Relaxed structures: Li2O

In Li2O, one O atom in 16 was replaced by H, P or As. All runs used one cell of 48 atoms, in which the atoms and the lattice relaxed.

Li2O (Fm-3m), relaxed in r2SCAN:
{"group": "Fm-3m", "cell": {"a": 4.573}, "sites": [["Li", "8c", 0.25, 0.25, 0.25], ["O", "4a", 0, 0, 0]]}

Li2O (Fm-3m), relaxed in r2SCAN+D3(BJ):
{"group": "Fm-3m", "cell": {"a": 4.527}, "sites": [["Li", "8c", 0.25, 0.25, 0.25], ["O", "4a", 0, 0, 0]]}

H substituting for O in Li2O (Fm-3m), 1 in 16, spin-polarized, relaxed in r2SCAN (doubtful):
{"group": "Im-3m", "cell": {"a": 9.213}, "sites": [["H", "2a", 0, 0, 0], ["Li", "16f", 0.1319, 0.1319, 0.1319], ["Li", "48k", 0.1234, 0.376, 0.376], ["O", "6b", 0, 0, 0.5], ["O", "24h", 0, 0.2513, 0.2513]]}

H substituting for O in Li2O (Fm-3m), 1 in 16, spin-polarized, relaxed in PBEsol:
{"group": "Im-3m", "cell": {"a": 9.222}, "sites": [["H", "2a", 0, 0, 0], ["Li", "16f", 0.1323, 0.1323, 0.1323], ["Li", "48k", 0.1232, 0.3759, 0.3759], ["O", "6b", 0, 0, 0.5], ["O", "24h", 0, 0.2504, 0.2504]]}

H substituting for O in Li2O (Fm-3m), 1 in 16, spin-polarized, relaxed in r2SCAN+D3(BJ):
{"group": "Im-3m", "cell": {"a": 9.117}, "sites": [["H", "2a", 0, 0, 0], ["Li", "16f", 0.1316, 0.1316, 0.1316], ["Li", "48k", 0.1235, 0.376, 0.376], ["O", "6b", 0, 0, 0.5], ["O", "24h", 0, 0.251, 0.251]]}

P substituting for O in Li2O (Fm-3m), 1 in 16, spin-polarized, relaxed in r2SCAN (doubtful):
{"group": "Im-3m", "cell": {"a": 9.34}, "sites": [["Li", "16f", 0.1406, 0.1406, 0.1406], ["Li", "48k", 0.1212, 0.3764, 0.3764], ["O", "6b", 0, 0, 0.5], ["O", "24h", 0, 0.2558, 0.2558], ["P", "2a", 0, 0, 0]]}

P substituting for O in Li2O (Fm-3m), 1 in 16, spin-polarized, relaxed in PBEsol:
{"group": "Im-3m", "cell": {"a": 9.347}, "sites": [["Li", "16f", 0.1404, 0.1404, 0.1404], ["Li", "48k", 0.1213, 0.3764, 0.3764], ["O", "6b", 0, 0, 0.5], ["O", "24h", 0, 0.2557, 0.2557], ["P", "2a", 0, 0, 0]]}

P substituting for O in Li2O (Fm-3m), 1 in 16, spin-polarized, relaxed in r2SCAN+D3(BJ):
{"group": "Im-3m", "cell": {"a": 9.245}, "sites": [["Li", "16f", 0.1408, 0.1408, 0.1408], ["Li", "48k", 0.1215, 0.3764, 0.3764], ["O", "6b", 0, 0, 0.5], ["O", "24h", 0, 0.2557, 0.2557], ["P", "2a", 0, 0, 0]]}

As substituting for O in Li2O (Fm-3m), 1 in 16, spin-polarized, relaxed in r2SCAN:
{"group": "Im-3m", "cell": {"a": 9.367}, "sites": [["As", "2a", 0, 0, 0], ["Li", "16f", 0.1427, 0.1427, 0.1427], ["Li", "48k", 0.1207, 0.3765, 0.3765], ["O", "6b", 0, 0, 0.5], ["O", "24h", 0, 0.2566, 0.2566]]}

As substituting for O in Li2O (Fm-3m), 1 in 16, spin-polarized, relaxed in PBEsol:
{"group": "Im-3m", "cell": {"a": 9.374}, "sites": [["As", "2a", 0, 0, 0], ["Li", "16f", 0.1425, 0.1425, 0.1425], ["Li", "48k", 0.1208, 0.3766, 0.3766], ["O", "6b", 0, 0, 0.5], ["O", "24h", 0, 0.2564, 0.2564]]}

As substituting for O in Li2O (Fm-3m), 1 in 16, spin-polarized, relaxed in r2SCAN+D3(BJ):
{"group": "Im-3m", "cell": {"a": 9.271}, "sites": [["As", "2a", 0, 0, 0], ["Li", "16f", 0.1428, 0.1428, 0.1428], ["Li", "48k", 0.1209, 0.3766, 0.3766], ["O", "6b", 0, 0, 0.5], ["O", "24h", 0, 0.2565, 0.2565]]}
